Computed properties of MgHgZn3Te5 (R3m)

MgHgZn3Te5 was built from MgHgZn3S5 (R3m; itself made from ZnS by substitution) by replacing S by Te.

VASP relaxed the cell in PBE, with PBE PAW potentials (Mg, Zn, Te, Hg), a 450 eV cutoff, Gaussian smearing of 0.02 eV. That geometry also served for the hybrid HSE06 (VASP). A copy was also relaxed with the machine-learned potential PET-MAD-S 1.6.

Computing times, on virtual CPUs of a shared server
Method | k-points | One run
PBE (VASP) | 6×6×6 | 2.8 min on 2 CPUs
LAK (VASP) | 6×6×6 | 32 min on 6 CPUs
HSE06 (VASP) | 3×3×3 | 4.7 min on 8 CPUs
PET-MAD-S 1.6 | n/a | under 1 s on 1 CPU
One run is the wall time to compute the 10-atom cell from scratch, at fixed geometry with those k-points, plus any analysis of its bands, orbitals and charges, which differs between methods.

Spin-orbit coupling is left out of the properties listed below, though the crystal holds Hg and Te.

data_MgHgZn3Te5
_symmetry_space_group_name_H-M 'R3m'
_symmetry_Int_Tables_number 160
_cell_length_a 4.477
_cell_length_b 4.477
_cell_length_c 55.152
_cell_angle_alpha 90
_cell_angle_beta 90
_cell_angle_gamma 120
loop_
_atom_site_label
_atom_site_fract_x
_atom_site_fract_y
_atom_site_fract_z
Mg1 0 0 0.534
Te1 0 0 0.6801
Te2 0 0 0.0857
Te3 0 0 0.4828
Te4 0 0 0.2191
Te5 0 0 0.9497
Zn1 0 0 0.1341
Zn2 0 0 0.2678
Zn3 0 0 0.9983
Hg1 0 0 0.7318

Property | Method and value
Band gap (eV) | PBE gives 0.37, HSE06 gives 1.17
Formation energy (eV/atom) | PBE gives −0.465, PET-MAD-S 1.6 gives −0.596
Volume per atom (Å³) | PBE gives 31.92, PET-MAD-S 1.6 gives 30.86
Bulk modulus (GPa) | PET-MAD-S 1.6 gives 42
Harmonic-mean electron mass (m_e) | PBE gives 0.054

In PBE the gap is direct; the valence edge is mainly Te p; the conduction edge is mainly Zn s and Te s.

At 0 K, PET-MAD-S 1.6 finds no imaginary vibration in a supercell of 40 atoms.